Relaxed structures: Hf2Zr2Ti3N7

The amount of Pb in Hf2Zr2Ti3N7 was varied, by putting it in place of one Ti atom (site 3 of 3) in cells of 42 and 28 atoms. In each cell the atoms and the lattice relaxed.

Hf2Zr2Ti3N7 (R3m), relaxed in r2SCAN (our DFT code):
{"group": "R3m", "cell": {"a": 3.136, "c": 53.552}, "sites": [["Hf", "3a", 0, 0, 0.0013], ["Hf", "3a", 0, 0, 0.8567], ["N", "3a", 0, 0, 0.0702], ["N", "3a", 0, 0, 0.2143], ["N", "3a", 0, 0, 0.3587], ["N", "3a", 0, 0, 0.4993], ["N", "3a", 0, 0, 0.6439], ["N", "3a", 0, 0, 0.7811], ["N", "3a", 0, 0, 0.9326], ["Ti", "3a", 0, 0, 0.2872], ["Ti", "3a", 0, 0, 0.4256], ["Ti", "3a", 0, 0, 0.7153], ["Zr", "3a", 0, 0, 0.1397], ["Zr", "3a", 0, 0, 0.574]]}

Hf2Zr2Ti3N7 (R3m), relaxed in PBEsol (our DFT code):
{"group": "R3m", "cell": {"a": 3.114, "c": 53.193}, "sites": [["Hf", "3a", 0, 0, 0.1433], ["Hf", "3a", 0, 0, 0.9987], ["N", "3a", 0, 0, 0.0674], ["N", "3a", 0, 0, 0.219], ["N", "3a", 0, 0, 0.3563], ["N", "3a", 0, 0, 0.501], ["N", "3a", 0, 0, 0.641], ["N", "3a", 0, 0, 0.7855], ["N", "3a", 0, 0, 0.9297], ["Ti", "3a", 0, 0, 0.2848], ["Ti", "3a", 0, 0, 0.5744], ["Ti", "3a", 0, 0, 0.7126], ["Zr", "3a", 0, 0, 0.426], ["Zr", "3a", 0, 0, 0.8603]]}

Hf2Zr2Ti3N7 (R3m), relaxed in SG4 (VASP):
{"group": "R3m", "cell": {"a": 3.112, "c": 53.121}, "sites": [["Hf", "3a", 0, 0, 0.1433], ["Hf", "3a", 0, 0, 0.9987], ["N", "3a", 0, 0, 0.0674], ["N", "3a", 0, 0, 0.219], ["N", "3a", 0, 0, 0.3562], ["N", "3a", 0, 0, 0.5008], ["N", "3a", 0, 0, 0.6411], ["N", "3a", 0, 0, 0.7856], ["N", "3a", 0, 0, 0.9298], ["Ti", "3a", 0, 0, 0.2848], ["Ti", "3a", 0, 0, 0.5744], ["Ti", "3a", 0, 0, 0.7126], ["Zr", "3a", 0, 0, 0.4261], ["Zr", "3a", 0, 0, 0.8602]]}

Pb substituting for Ti (site 3 of 3) in Hf2Zr2Ti3N7 (R3m), 11.1% Pb, relaxed in r2SCAN (our DFT code):
42
Lattice="-0.0337 5.5036 -0.0354 4.7829 2.7226 0.0348 -1.7922 -0.7921 -18.0661" pbc="T T T"
N -0.311 3.888 -16.965
N 2.845 3.798 -16.931
N 1.222 1.124 -16.848
Ti -0.16 0.193 -15.397
Ti 1.341 2.794 -15.398
Pb 2.965 5.606 -15.251
N 0.879 4.539 -14.368
N 2.879 2.445 -14.339
N 0.074 1.789 -14.079
Ti 1.45 6.472 -12.857
Ti 0.11 3.487 -12.842
Ti 3.4 3.63 -12.806
N -0.008 5.454 -11.776
N 3.168 5.484 -11.785
N 1.641 2.745 -11.742
Zr 0.01 1.824 -10.354
Zr 1.573 4.571 -10.446
Zr 3.16 7.322 -10.448
N 3.156 3.646 -8.981
N -0.03 3.691 -9.016
N 1.573 6.405 -9.02
Hf -0.049 5.517 -7.761
Hf 1.565 2.75 -7.724
Hf 3.145 5.496 -7.733
N -0.05 1.857 -6.462
N 1.535 4.601 -6.456
N 3.117 7.341 -6.455
Zr -0.083 3.707 -5.08
Zr 1.534 0.941 -5.037
Zr 3.116 3.687 -5.042
N -0.079 0.046 -3.738
N 1.505 2.789 -3.739
N 3.09 5.531 -3.738
Ti -0.096 1.883 -2.601
Ti 3.113 1.862 -2.572
Ti 1.489 4.628 -2.595
N -0.12 3.727 -1.382
N 1.494 0.966 -1.332
N 3.08 3.71 -1.332
Hf 1.451 2.82 -0.104
Hf 3.052 5.559 -0.079
Hf 4.663 2.788 -0.044

Pb substituting for Ti (site 3 of 3) in Hf2Zr2Ti3N7 (R3m), 11.1% Pb, relaxed in PBEsol (our DFT code):
42
Lattice="-0.0311 5.4637 -0.0309 4.7468 2.7049 0.0298 -1.7527 -0.8009 -17.928" pbc="T T T"
N 2.867 3.744 -16.768
N -0.261 3.84 -16.798
N 1.255 1.095 -16.704
Ti -0.168 0.185 -15.316
Ti 1.332 2.785 -15.317
Pb 2.955 5.56 -15.128
N 2.859 2.404 -14.22
N 0.894 4.519 -14.245
N 0.083 1.773 -13.982
Ti 1.457 6.415 -12.781
Ti 0.114 3.474 -12.748
Ti 3.369 3.595 -12.715
N 1.631 2.717 -11.659
N 0.003 5.418 -11.688
N 3.151 5.442 -11.704
Zr 1.573 4.535 -10.365
Zr 3.147 7.262 -10.366
Zr 0.016 1.808 -10.284
N -0.019 3.656 -8.961
N 1.569 6.357 -8.966
N 3.144 3.618 -8.931
Hf 1.563 2.727 -7.664
Hf -0.037 5.471 -7.696
Hf 3.131 5.454 -7.672
N -0.038 1.839 -6.402
N 1.535 4.563 -6.397
N 3.105 7.284 -6.395
Zr -0.067 3.673 -5.043
Zr 3.106 3.655 -5.01
Zr 1.503 6.392 -5.034
N -0.065 0.038 -3.702
N 1.509 2.761 -3.704
N 3.081 5.485 -3.703
Ti -0.081 1.863 -2.563
Ti 1.492 4.587 -2.557
Ti 3.103 1.844 -2.542
N -0.103 3.692 -1.384
N 1.497 0.953 -1.334
N 3.071 3.677 -1.334
Hf 1.454 2.793 -0.098
Hf 3.049 5.516 -0.079
Hf 4.64 2.757 -0.048

Pb substituting for Ti (site 3 of 3) in Hf2Zr2Ti3N7 (R3m), 11.1% Pb, relaxed in SG4 (VASP):
42
Lattice="-0.0294 5.458 -0.0288 4.7404 2.7035 0.0286 -1.742 -0.8073 -17.9061" pbc="T T T"
N 2.879 3.73 -16.752
N -0.246 3.824 -16.781
N 1.269 1.082 -16.692
Ti -0.167 0.183 -15.303
Ti 1.332 2.776 -15.304
Pb 2.958 5.549 -15.115
N 2.861 2.386 -14.2
N 0.908 4.511 -14.228
N 0.084 1.767 -13.963
Ti 1.466 6.407 -12.768
Ti 0.112 3.472 -12.736
Ti 3.36 3.592 -12.705
N 0.006 5.412 -11.673
N 3.148 5.438 -11.686
N 1.628 2.716 -11.644
Zr 0.016 1.807 -10.271
Zr 1.573 4.531 -10.348
Zr 3.145 7.256 -10.348
N 3.142 3.615 -8.913
N -0.017 3.651 -8.942
N 1.569 6.35 -8.946
Hf 1.563 2.724 -7.656
Hf 3.13 5.448 -7.662
Hf -0.034 5.465 -7.686
N -0.035 1.835 -6.4
N 1.536 4.557 -6.394
N 3.105 7.276 -6.392
Zr 3.106 3.65 -5.005
Zr -0.063 3.666 -5.036
Zr 1.506 6.384 -5.028
N -0.06 0.035 -3.697
N 1.512 2.756 -3.697
N 3.082 5.477 -3.697
Ti -0.076 1.858 -2.558
Ti 1.496 4.579 -2.552
Ti 3.102 1.84 -2.538
N -0.097 3.685 -1.373
N 1.5 0.949 -1.325
N 3.073 3.67 -1.325
Hf 1.459 2.786 -0.095
Hf 3.053 5.506 -0.077
Hf 4.641 2.751 -0.048

Pb substituting for Ti (site 3 of 3) in Hf2Zr2Ti3N7 (R3m), 16.7% Pb, relaxed in r2SCAN (our DFT code) (doubtful: the cells may differ in a second way, such as a distortion that only some of them made, so their differences needn't come from the stated change):
28
Lattice="1.5803 2.7381 -0.0663 -1.5811 2.7386 0 -0.7869 1.3714 37.8126" pbc="T T T"
N 0.693 2.175 0.146
Pb 0.747 2.206 2.624
N 0.8 2.237 5.273
Ti -0.766 1.333 6.102
N -0.734 3.177 7.477
Zr 0.874 2.28 8.764
N -0.678 1.384 10.171
Hf -0.651 3.225 11.429
N -0.624 5.066 12.712
Zr -0.594 1.432 14.172
N -0.566 3.274 15.475
Ti -0.543 5.113 16.569
N -0.516 1.477 17.882
Hf -0.489 3.318 19.132
N -0.463 5.159 20.379
Ti -0.436 1.523 21.677
N -0.412 3.363 22.799
Ti -0.388 5.202 23.934
N -0.362 1.566 25.175
Zr -0.334 3.408 26.494
N -0.306 5.25 27.86
Hf -1.859 4.353 29.176
N -0.251 3.456 30.448
Zr -0.222 5.298 31.853
N -1.774 4.402 33.23
Ti -0.17 3.502 34.318
N -0.144 5.343 35.532
Hf -1.695 4.448 37.008

Pb substituting for Ti (site 3 of 3) in Hf2Zr2Ti3N7 (R3m), 16.7% Pb, relaxed in PBEsol (our DFT code) (doubtful: the cells may differ in a second way, such as a distortion that only some of them made, so their differences needn't come from the stated change):
28
Lattice="1.5697 2.7195 -0.0658 -1.5703 2.7199 0 -0.7815 1.362 37.5234" pbc="T T T"
N 0.688 2.16 0.174
Pb 0.744 2.193 2.634
N 0.796 2.222 5.207
Ti -0.757 1.326 6.055
N -0.729 3.155 7.393
Zr 0.869 2.264 8.681
N -0.673 1.374 10.074
Hf -0.646 3.203 11.335
N -0.619 5.032 12.617
Zr -0.589 1.423 14.05
N -0.562 3.252 15.352
Ti -0.539 5.078 16.452
N -0.512 1.467 17.724
Hf -0.486 3.296 18.982
N -0.459 5.124 20.241
Ti -0.433 1.513 21.504
N -0.41 3.34 22.624
Ti -0.386 5.167 23.757
N -0.361 1.555 24.978
Zr -0.333 3.384 26.29
N -0.304 5.214 27.637
Hf -1.847 4.323 28.959
N -0.25 3.432 30.233
Zr -0.221 5.262 31.609
N -1.763 4.371 32.982
Ti -0.17 3.478 34.072
N -0.144 5.306 35.267
Hf -1.685 4.417 36.734

Pb substituting for Ti (site 3 of 3) in Hf2Zr2Ti3N7 (R3m), 16.7% Pb, relaxed in SG4 (VASP) (doubtful: the cells may differ in a second way, such as a distortion that only some of them made, so their differences needn't come from the stated change):
28
Lattice="1.5682 2.717 -0.0657 -1.5689 2.7174 0 -0.7818 1.3602 37.4577" pbc="T T T"
N 0.687 2.158 0.177
Pb 0.732 2.184 2.623
N 0.796 2.221 5.19
Ti -0.756 1.325 6.04
N -0.728 3.153 7.375
Zr 0.868 2.263 8.663
N -0.672 1.373 10.059
Hf -0.645 3.2 11.312
N -0.618 5.028 12.585
Zr -0.588 1.421 14.022
N -0.561 3.249 15.322
Ti -0.538 5.074 16.421
N -0.512 1.466 17.698
Hf -0.485 3.293 18.947
N -0.459 5.119 20.196
Ti -0.433 1.511 21.463
N -0.409 3.337 22.583
Ti -0.386 5.162 23.716
N -0.361 1.553 24.937
Zr -0.333 3.381 26.25
N -0.304 5.209 27.599
Hf -1.846 4.318 28.913
N -0.251 3.428 30.178
Zr -0.222 5.256 31.557
N -1.762 4.367 32.929
Ti -0.17 3.474 34.018
N -0.145 5.301 35.218
Hf -1.684 4.412 36.672
